Relaxed structures: BeSO4

In BeSO4, every O atom was replaced by Se or Te. Each began in the structure of BeSO4, and the atoms and the lattice relaxed within its symmetry.

BeSTe4 (I-4), unstable to distortion according to a learned potential, relaxed in r2SCAN (VASP):
{"group": "I-4", "cell": {"a": 5.671, "c": 10.67}, "sites": [["Be", "2d", 0, 0.5, 0.75], ["S", "2a", 0, 0, 0], ["Te", "8g", 0.2124, 0.2751, 0.3452]]}
